Crystal record: Mn14FeCo (P4/mmm)

The starting structure is a calculated one from the Alexandria database (agm005815137).

How was it computed?
We optimised the atoms and lattice with plane-wave PBEsol in VASP, keeping the symmetry. For comparison we relaxed it with the machine-learned potential MACE-MPA-0.

Computing times, on virtual CPUs of a shared Intel Xeon server
Method | k-points | One run
PBEsol (VASP) | 7×7×5 | not given
MACE-MPA-0 | n/a | under 1 s on 1 CPU
PBEsol+DMFT (w2dynamics) | 8×8×6 | 25 min on 16 CPUs
One run is the wall time to compute the 16-atom cell from scratch, at fixed geometry with those k-points, plus any analysis of its bands, orbitals and charges, which differs between methods. DMFT's k-points and times are for primitive cells, which can have fewer atoms, and one run covers its bands and all the iterations of its loop.

The formation energy's elemental references include antiferromagnetic fcc Mn. The density of states is a broadened average over interpolated bands, and can be 20% or more from the value at the Fermi level itself. The spins were started parallel, and another order may lie lower.

Where are the atoms?
data_Mn14FeCo
_symmetry_space_group_name_H-M 'P4/mmm'
_symmetry_Int_Tables_number 123
_cell_length_a 4.873
_cell_length_b 4.873
_cell_length_c 6.919
_cell_angle_alpha 90
_cell_angle_beta 90
_cell_angle_gamma 90
loop_
_atom_site_label
_atom_site_fract_x
_atom_site_fract_y
_atom_site_fract_z
Mn1 0 0 0
Mn2 0.5 0.5 0
Mn3 0 0.5 0
Mn4 0 0.5 0.5
Mn5 0.2503 0.2503 0.2511
Fe1 0.5 0.5 0.5
Co1 0 0 0.5

What does the calculation predict?
Method | Formation energy (eV/atom) | Volume per atom (Å³) | Bulk modulus (GPa) | Density of states within 0.4 eV of E_F (states/eV per atom)
PBEsol | −0.001 | 10.27 | n/a | 1.47
MACE-MPA-0 | −0.020 | 11.07 | 143 | n/a

It has no band gap in PBEsol, and the states at the Fermi level are mainly Mn d. The force field MEAM disagrees on the volume per atom, giving 12.31 Å³. r2SCAN in the program VASP has no result, as it failed a test of convergence. Dynamical mean-field theory (PBEsol+DMFT in w2dynamics; U = 7.3 eV and J = 0.88 eV on Co d; U = 6.6 eV and J = 0.82 eV on Fe d; U = 6 eV and J = 0.76 eV on Mn d) describes the paramagnet at 600 K. Such results depend on U and J. The paramagnet is a Fermi liquid. It has a mass enhancement of 1.7 and no large unscreened d moment.

What is known of its stability?
At 0 K, MACE-MPA-0 finds it unstable, with imaginary vibration at the zone centre (down to 44i cm⁻¹).